Trigonal MgAsSe3 from first principles

This crystal was modelled from MgPSe3 (R-3) by replacing P by As.

VASP relaxed the cell in HSE06+D3, with PBE PAW potentials (Mg, As, Se), a 370 eV cutoff, Gaussian smearing of 0.02 eV, 25% exact exchange screened at 0.2 1/Å, and energies, forces and stresses corrected to twice the k-points along each axis by r2SCAN's change. A copy was also relaxed with r2SCAN+D3(BJ) (our DFT code) and the machine-learned potential MACE-MPA-0+D3(BJ).

Computing times, on virtual CPUs of a shared AMD EPYC server
Method | k-points | One run
HSE06+D3 (VASP) | 3×3×3 | not given
r2SCAN+D3(BJ) (our DFT code) | 5×5×5 | 58 s on 1 CPU
mBEEF (VASP) | 5×5×5 | not given
r2SCAN+rVV10 (VASP) | 5×5×5 | not given
DD-RSH-CAM (VASP) | 3×3×3 | not given
MACE-MPA-0+D3(BJ) | n/a | under 1 s on 1 CPU
One run is the wall time to compute the 10-atom cell from scratch, at fixed geometry with those k-points, plus any analysis of its bands, orbitals and charges, which differs between methods. One run of DD-RSH-CAM (VASP) leaves out the run for its permittivity. Semilocal runs correct the energies, forces and stresses of HSE06+D3 (VASP) for a coarse k-mesh, and a single run's time leaves them out.

HSE06+D3 (VASP): In tests on layered crystals, this functional mostly had a layer's own lattice within 1%, but put the layers 2 to 3% too far apart. The HSE06+D3 k-mesh is coarse, which can put its gap about 0.05 eV off.

The crystal is trigonal (R-3). Its primitive cell in extended XYZ format, in Å:
10
Lattice="3.2408 1.8711 6.9478 -3.2408 1.8711 6.9478 0 -3.7422 6.9478" pbc="T T T"
Mg 0 0 17.356
Mg 0 0 3.488
As 0 0 11.624
As 0 0 9.219
Se -1.107 -1.943 8.673
Se 1.107 1.943 12.17
Se -1.129 1.93 8.673
Se 1.129 -1.93 12.17
Se 2.236 0.012 8.673
Se -2.236 -0.012 12.17

Mg has 6 Se at 2.75 Å.

At 0 K, HSE06+D3 finds no imaginary vibration at the zone centre.

Property | Method and value
Band gap (eV) | HSE06+D3 gives 2.49, r2SCAN+D3(BJ) gives 1.77
Formation energy (eV/atom) | r2SCAN+D3(BJ) gives −0.617, MACE-MPA-0+D3(BJ) gives −0.530
Volume per atom (Å³) | HSE06+D3 gives 25.28, r2SCAN+D3(BJ) gives 24.70, MACE-MPA-0+D3(BJ) gives 24.30
Bulk modulus (GPa) | MACE-MPA-0+D3(BJ) gives 27
Harmonic-mean electron mass (m_e) | r2SCAN+D3(BJ) gives 0.571

In HSE06+D3 the conduction edge is mainly Se p and As s. rVV10 in our DFT code disagrees on the band gap, giving 1.09 eV.